Cubic LaAu4Sn from first principles

LaAu4Sn was modelled from CaAu4Sn (F-43m) by replacing Ca by La.

Method
r2SCAN: meta-GGA DFT (VASP), gave the structure
PBEsol: plane-wave DFT (VASP), relaxed for itself
RPA@r2SCAN: random-phase approximation (VASP), at the r2SCAN geometry
PET-OMat-S: machine-learned potential, relaxed for itself

Computing times, on virtual CPUs of a shared AMD EPYC server
Method | k-points | One run
r2SCAN (VASP) | 9×9×9 | not given
r2SCAN (GPAW) | 9×9×9 | 1.9 min on 4 CPUs
PBEsol (VASP) | 9×9×9 | not given
MS0 (VASP) | 9×9×9 | not given
revTPSS (VASP) | 9×9×9 | not given
RPA@r2SCAN (VASP) | n/a | not given
PET-OMat-S | n/a | under 1 s on 1 CPU
One run is the wall time to compute the 6-atom cell from scratch, at fixed geometry with those k-points, plus any analysis of its bands, orbitals and charges, which differs between methods. The RPA's time for a cell covers about twenty starts of its program, on the primitive cell and several k-meshes, which count as one run.

The RPA's numerical error is about 5 meV per atom in a crystal with a clear gap and 15 in one without, or at times three times that, so it doesn't resolve smaller differences. The density of states is a broadened average over interpolated bands, and can be 20% or more from the value at the Fermi level itself.

Structure
The crystal is cubic (F-43m). Its primitive cell in extended XYZ format, in Å:
6
Lattice="0 4.0164 4.0164 4.0164 0 4.0164 4.0164 4.0164 0" pbc="T T T"
La 0 0 0
Sn 6.025 6.025 6.025
Au 5.019 3.013 5.019
Au 5.019 5.019 3.013
Au 3.013 3.013 3.013
Au 3.013 5.019 5.019

Stability
At 0 K, PET-OMat-S finds a vibration that is very soft or unstable.

Properties
Method | Formation energy (eV/atom) | Volume per atom (Å³) | Bulk modulus (GPa) | Density of states at E_F (states/eV per atom)
r2SCAN | −0.478 | 21.60 | n/a | 0.37
PBEsol | −0.485 | 20.85 | n/a | 0.37
RPA@r2SCAN | −0.415 | n/a | n/a | n/a
PET-OMat-S | −0.492 | 21.98 | 94 | n/a

It has no band gap in r2SCAN.